Computed properties of Cs2NaLiGe2F12 (C2)

This crystal was derived from CsLiGeF6 (P312) by replacing 50% of the Li by Na in an ordered pattern.

We optimised the atoms and lattice with plane-wave r2SCAN in VASP, keeping the symmetry. We then ran the hybrid HSE06 (VASP) on the result. For comparison we relaxed it with PBEsol (VASP).

Computing times, on virtual CPUs of a shared Intel Xeon server
Method | k-points | One run
r2SCAN (VASP) | 4×4×4 | not given
PBEsol (VASP) | 4×4×4 | not given
rSCAN (GPAW) | 4×4×4 | 8.6 min on 8 CPUs
TASK (VASP) | 4×4×4 | not given
HSE06 (VASP) | 2×2×2 | not given
DD-r2SCANH (VASP) | 2×2×2 | not given
One run is the wall time to compute the 18-atom cell from scratch, at fixed geometry with those k-points, plus any analysis of its bands, orbitals and charges, which differs between methods. One run of DD-r2SCANH (VASP) leaves out the run for its permittivity.

Optical values are for the mean permittivity over polarisations, from direct transitions, broadened by 0.1 eV or more, and lack excitons, local fields and phonons. They have a k-mesh of their own (6×6×6), which can leave them a few per cent off. For HSE06 they come from the transitions of r2SCAN, all moved by the difference between the direct gaps, which can jump by a few tenths of an eV where that gap changes its k-point or its bands. The onset of absorption is not the band gap. In tests on known crystals, it was typically 23% too low in PBEsol and 8% too low in r2SCAN, but 9% too high with the hybrid HSE06. In tests on transparent crystals, the index at 589 nm was typically 11% too high in PBEsol and 6% too high in r2SCAN, and 3 or 4% off with the hybrid HSE06.

Monoclinic, C2 (No. 5), with a = 13.759 Å, b = 9.384 Å, c = 5.322 Å, β = 112.3°
Na 2a (0, 0.588, 0)
Li 2b (0, 0.083, 1/2)
F 4c (0.0823, 0.256, 0.698), 4c (0.0837, 0.792, 0.200), 4c (0.0790, 0.410, 0.296), 4c (0.4203, 0.443, 0.205), 4c (0.4150, 0.032, 0.273), 4c (0.0814, 0.063, 0.239)
Ge 2b (0, 0.399, 1/2), 2a (0, 0.934, 0)
Cs 4c (0.2537, 0.252, 0.239)

Property | Method and value
Band gap (eV) | r2SCAN gives 7.02, HSE06 gives 8.42, PBEsol gives 6.09
Formation energy (eV/atom) | r2SCAN gives −2.969, PBEsol gives −2.767
Volume per atom (Å³) | r2SCAN gives 17.66, PBEsol gives 17.76
Onset of strong absorption (10 per μm), in eV | r2SCAN gives 8.07, HSE06 gives 9.30, PBEsol gives 7.03
Reflectance at 589 nm (%) | r2SCAN gives 2.7, HSE06 gives 2.4, PBEsol gives 3.3
Refractive index at 589 nm | r2SCAN gives 1.40, HSE06 gives 1.36, PBEsol gives 1.44

In r2SCAN the gap is nearly direct in this ordered cell; the valence edge is mainly F p. The hybrid DD-r2SCANH in the program VASP disagrees on the band gap, giving 12.38 eV.

At 0 K, the machine-learned potential PET-MAD-S 1.6+D3(BJ) finds no imaginary vibration in a supercell of 36 atoms.